Relaxed structures: In2AlN3

In In2AlN3, every N atom was replaced by P, As or Sb. Each began in the structure of In2AlN3, and the atoms and the lattice relaxed within its symmetry.

In2AlN3 (P3m1), relaxed in PBEsol (Quantum ESPRESSO):
{"group": "P3m1", "cell": {"a": 3.388, "c": 16.564}, "sites": [["Al", "1a", 0, 0, 0.1575], ["Al", "1b", "1/3", "2/3", 0.013], ["In", "1a", 0, 0, 0.4952], ["In", "1a", 0, 0, 0.8501], ["In", "1b", "1/3", "2/3", 0.3179], ["In", "1b", "1/3", "2/3", 0.6725], ["N", "1a", 0, 0, 0.2706], ["N", "1a", 0, 0, 0.6249], ["N", "1a", 0, 0, 0.9821], ["N", "1b", "1/3", "2/3", 0.1264], ["N", "1b", "1/3", "2/3", 0.4476], ["N", "1b", "1/3", "2/3", 0.8022]]}

In2AlP3 (P3m1), relaxed in PBEsol (Quantum ESPRESSO):
{"group": "P3m1", "cell": {"a": 4.047, "c": 19.986}, "sites": [["Al", "1a", 0, 0, 0.1613], ["Al", "1b", "1/3", "2/3", 0.0069], ["In", "1a", 0, 0, 0.4983], ["In", "1a", 0, 0, 0.8439], ["In", "1b", "1/3", "2/3", 0.3257], ["In", "1b", "1/3", "2/3", 0.6709], ["P", "1a", 0, 0, 0.2797], ["P", "1a", 0, 0, 0.6252], ["P", "1a", 0, 0, 0.9716], ["P", "1b", "1/3", "2/3", 0.126], ["P", "1b", "1/3", "2/3", 0.4526], ["P", "1b", "1/3", "2/3", 0.7979]]}

In2AlAs3 (P3m1), relaxed in PBEsol (Quantum ESPRESSO):
{"group": "P3m1", "cell": {"a": 4.195, "c": 20.741}, "sites": [["Al", "1a", 0, 0, 0.1616], ["Al", "1b", "1/3", "2/3", 0.0065], ["As", "1a", 0, 0, 0.2803], ["As", "1a", 0, 0, 0.6253], ["As", "1a", 0, 0, 0.9711], ["As", "1b", "1/3", "2/3", 0.1259], ["As", "1b", "1/3", "2/3", 0.4528], ["As", "1b", "1/3", "2/3", 0.7977], ["In", "1a", 0, 0, 0.4984], ["In", "1a", 0, 0, 0.8435], ["In", "1b", "1/3", "2/3", 0.3261], ["In", "1b", "1/3", "2/3", 0.6708]]}

In2AlSb3 (P3m1), relaxed in PBEsol (Quantum ESPRESSO):
{"group": "P3m1", "cell": {"a": 4.504, "c": 22.282}, "sites": [["Al", "1a", 0, 0, 0.1626], ["Al", "1b", "1/3", "2/3", 0.0053], ["In", "1a", 0, 0, 0.4989], ["In", "1a", 0, 0, 0.8419], ["In", "1b", "1/3", "2/3", 0.3277], ["In", "1b", "1/3", "2/3", 0.6703], ["Sb", "1a", 0, 0, 0.2824], ["Sb", "1a", 0, 0, 0.6253], ["Sb", "1a", 0, 0, 0.9688], ["Sb", "1b", "1/3", "2/3", 0.1258], ["Sb", "1b", "1/3", "2/3", 0.454], ["Sb", "1b", "1/3", "2/3", 0.7968]]}
